Relaxed structures: TaIrO4

Films of TaIrO4 were cut with (001) or (100) faces. Each has the bulk's composition, and bare surfaces. Indices refer to the conventional cell of the ordered crystal (C2/m). The in-plane lattice was held at the bulk's, and all atoms relaxed.

The (001) surface of TaIrO4 (C2/m), 12.7 Å film, relaxed in HSE06:
24
Lattice="6.5421 -0.0007 0 -1.2092 3.79 0 0 0 23.9419" pbc="T T F"
O 2.742 0.875 6.542
O 4.46 3.511 6.599
O 0.57 2.27 6.751
Ir 2.531 2.895 6.811
Ta 0.8 0.255 7.094
O 2.665 2.938 8.736
O 0.79 0.252 8.861
Ta 2.589 2.914 10.532
O 2.817 0.899 10.71
Ir 0.853 0.272 10.819
O 0.585 2.275 11.06
O 4.281 3.454 11.132
O 2.497 2.885 12.81
O 0.86 0.275 12.882
Ir 0.593 2.277 13.123
O 5.171 1.65 13.232
Ta 4.19 3.425 13.41
O 0.655 2.297 15.081
O 4.114 3.4 15.206
Ta 0.646 2.294 16.848
Ir 4.248 3.443 17.131
O 0.875 0.279 17.191
O 2.319 2.828 17.343
O 5.246 1.674 17.4

The (001) surface of TaIrO4 (C2/m), 12.7 Å film, relaxed in PBEsol:
24
Lattice="6.5408 0.0001 0 -1.2085 3.788 0 0 0 23.9419" pbc="T T F"
O 2.712 0.865 6.498
O 0.5 2.246 6.709
O 4.378 3.484 6.652
Ir 2.466 2.873 6.82
Ta 0.744 0.237 7.08
O 2.629 2.925 8.737
O 0.803 0.256 8.857
Ta 2.582 2.911 10.549
O 2.819 0.9 10.716
Ir 0.851 0.271 10.806
O 0.576 2.271 11.08
O 4.294 3.457 11.128
O 2.484 2.879 12.814
O 0.869 0.277 12.862
Ir 0.595 2.277 13.136
O 5.167 1.649 13.226
Ta 4.196 3.425 13.393
O 0.642 2.292 15.085
O 4.149 3.411 15.204
Ta 0.702 2.311 16.861
Ir 4.312 3.463 17.122
O 0.945 0.302 17.232
O 2.399 2.852 17.29
O 5.275 1.683 17.444

The (001) surface of TaIrO4 (C2/m), 12.7 Å film, relaxed in r2SCAN:
24
Lattice="6.5577 0 0 -1.2117 3.7978 0 0 0 23.9419" pbc="T T F"
O 2.73 0.871 6.497
O 4.439 3.508 6.602
O 0.536 2.263 6.721
Ir 2.509 2.893 6.799
Ta 0.777 0.248 7.073
O 2.661 2.941 8.725
O 0.804 0.257 8.846
Ta 2.597 2.921 10.532
O 2.832 0.904 10.709
Ir 0.854 0.273 10.808
O 0.589 2.28 11.063
O 4.296 3.463 11.129
O 2.499 2.89 12.813
O 0.86 0.274 12.879
Ir 0.595 2.282 13.134
O 5.175 1.651 13.233
Ta 4.198 3.432 13.41
O 0.645 2.298 15.096
O 4.135 3.411 15.217
Ta 0.672 2.307 16.869
Ir 4.286 3.46 17.143
O 0.913 0.291 17.221
O 2.356 2.844 17.34
O 5.277 1.683 17.445

The (001) surface of TaIrO4 (C2/m), 12.7 Å film, relaxed in r2SCAN+D3(BJ)-ATM:
24
Lattice="6.5462 -0.0013 0 -1.2103 3.7935 0 0 0 23.9419" pbc="T T F"
O 2.728 0.87 6.499
O 4.431 3.503 6.603
O 0.533 2.26 6.725
Ir 2.505 2.889 6.802
Ta 0.777 0.248 7.077
O 2.658 2.938 8.726
O 0.802 0.256 8.85
Ta 2.593 2.917 10.532
O 2.831 0.903 10.71
Ir 0.854 0.272 10.809
O 0.587 2.277 11.063
O 4.29 3.458 11.132
O 2.492 2.885 12.81
O 0.86 0.274 12.879
Ir 0.592 2.279 13.133
O 5.162 1.647 13.232
Ta 4.19 3.427 13.41
O 0.645 2.295 15.092
O 4.124 3.406 15.216
Ta 0.669 2.303 16.865
Ir 4.277 3.454 17.14
O 0.914 0.291 17.217
O 2.352 2.84 17.339
O 5.264 1.68 17.443
